Relaxed structures: FeGa2Al6

In FeGa2Al6, every Fe atom was replaced by Mn, Ni or Ru. Each began in the structure of FeGa2Al6, and the atoms and the lattice relaxed within its symmetry.

FeGa2Al6 (P-62m), spin-polarized, relaxed in r2SCAN (our DFT code):
{"group": "P-62m", "cell": {"a": 7.023, "c": 3.237}, "sites": [["Al", "3f", 0, 0.6379, 0], ["Al", "3g", 0, 0.2573, 0.5], ["Fe", "1a", 0, 0, 0], ["Ga", "2d", "1/3", "2/3", 0.5]]}

FeGa2Al6 (P-62m), spin-polarized, relaxed in AM05 (VASP):
{"group": "P-62m", "cell": {"a": 7.017, "c": 3.228}, "sites": [["Al", "3f", 0, 0.6362, 0], ["Al", "3g", 0, 0.2576, 0.5], ["Fe", "1a", 0, 0, 0], ["Ga", "2d", "1/3", "2/3", 0.5]]}

FeGa2Al6 (P-62m), spin-polarized, relaxed in HSE06 (our DFT code):
{"group": "P-62m", "cell": {"a": 7.059, "c": 3.271}, "sites": [["Al", "3f", 0, 0.6387, 0], ["Al", "3g", 0, 0.2543, 0.5], ["Fe", "1a", 0, 0, 0], ["Ga", "2d", "1/3", "2/3", 0.5]]}

FeGa2Al6 (P-62m), spin-polarized, relaxed in HISS (our DFT code):
{"group": "P-62m", "cell": {"a": 7.068, "c": 3.231}, "sites": [["Al", "3f", 0, 0.6366, 0], ["Al", "3g", 0, 0.256, 0.5], ["Fe", "1a", 0, 0, 0], ["Ga", "2d", "1/3", "2/3", 0.5]]}

MnGa2Al6 (P-62m), relaxed in AM05 (VASP):
{"group": "P-62m", "cell": {"a": 7.109, "c": 3.158}, "sites": [["Al", "3f", 0, 0.6392, 0], ["Al", "3g", 0, 0.2623, 0.5], ["Ga", "2d", "1/3", "2/3", 0.5], ["Mn", "1a", 0, 0, 0]]}

MnGa2Al6 (P-62m), relaxed in r2SCAN-L (VASP):
{"group": "P-62m", "cell": {"a": 7.088, "c": 3.187}, "sites": [["Al", "3f", 0, 0.642, 0], ["Al", "3g", 0, 0.2613, 0.5], ["Ga", "2d", "1/3", "2/3", 0.5], ["Mn", "1a", 0, 0, 0]]}

NiGa2Al6 (P-62m), relaxed in PBEsol (our DFT code):
{"group": "P-62m", "cell": {"a": 6.695, "c": 3.651}, "sites": [["Al", "3f", 0, 0.6292, 0], ["Al", "3g", 0, 0.2455, 0.5], ["Ga", "2d", "1/3", "2/3", 0.5], ["Ni", "1a", 0, 0, 0]]}

NiGa2Al6 (P-62m), relaxed in AM05 (VASP):
{"group": "P-62m", "cell": {"a": 6.691, "c": 3.636}, "sites": [["Al", "3f", 0, 0.6276, 0], ["Al", "3g", 0, 0.246, 0.5], ["Ga", "2d", "1/3", "2/3", 0.5], ["Ni", "1a", 0, 0, 0]]}

NiGa2Al6 (P-62m), relaxed in r2SCAN-L (VASP):
{"group": "P-62m", "cell": {"a": 6.669, "c": 3.696}, "sites": [["Al", "3f", 0, 0.6338, 0], ["Al", "3g", 0, 0.2439, 0.5], ["Ga", "2d", "1/3", "2/3", 0.5], ["Ni", "1a", 0, 0, 0]]}

NiGa2Al6 (P-62m), relaxed in HSE06 (our DFT code):
{"group": "P-62m", "cell": {"a": 6.732, "c": 3.66}, "sites": [["Al", "3f", 0, 0.6329, 0], ["Al", "3g", 0, 0.2443, 0.5], ["Ga", "2d", "1/3", "2/3", 0.5], ["Ni", "1a", 0, 0, 0]]}

RuGa2Al6 (P-62m), relaxed in r2SCAN (our DFT code):
{"group": "P-62m", "cell": {"a": 7.114, "c": 3.243}, "sites": [["Al", "3f", 0, 0.632, 0], ["Al", "3g", 0, 0.2734, 0.5], ["Ga", "2d", "1/3", "2/3", 0.5], ["Ru", "1a", 0, 0, 0]]}

RuGa2Al6 (P-62m), relaxed in AM05 (VASP):
{"group": "P-62m", "cell": {"a": 7.123, "c": 3.221}, "sites": [["Al", "3f", 0, 0.6315, 0], ["Al", "3g", 0, 0.2733, 0.5], ["Ga", "2d", "1/3", "2/3", 0.5], ["Ru", "1a", 0, 0, 0]]}

RuGa2Al6 (P-62m), relaxed in r2SCAN-L (VASP):
{"group": "P-62m", "cell": {"a": 7.071, "c": 3.298}, "sites": [["Al", "3f", 0, 0.6322, 0], ["Al", "3g", 0, 0.2735, 0.5], ["Ga", "2d", "1/3", "2/3", 0.5], ["Ru", "1a", 0, 0, 0]]}

RuGa2Al6 (P-62m), relaxed in HISS (our DFT code):
{"group": "P-62m", "cell": {"a": 7.103, "c": 3.238}, "sites": [["Al", "3f", 0, 0.6323, 0], ["Al", "3g", 0, 0.2713, 0.5], ["Ga", "2d", "1/3", "2/3", 0.5], ["Ru", "1a", 0, 0, 0]]}
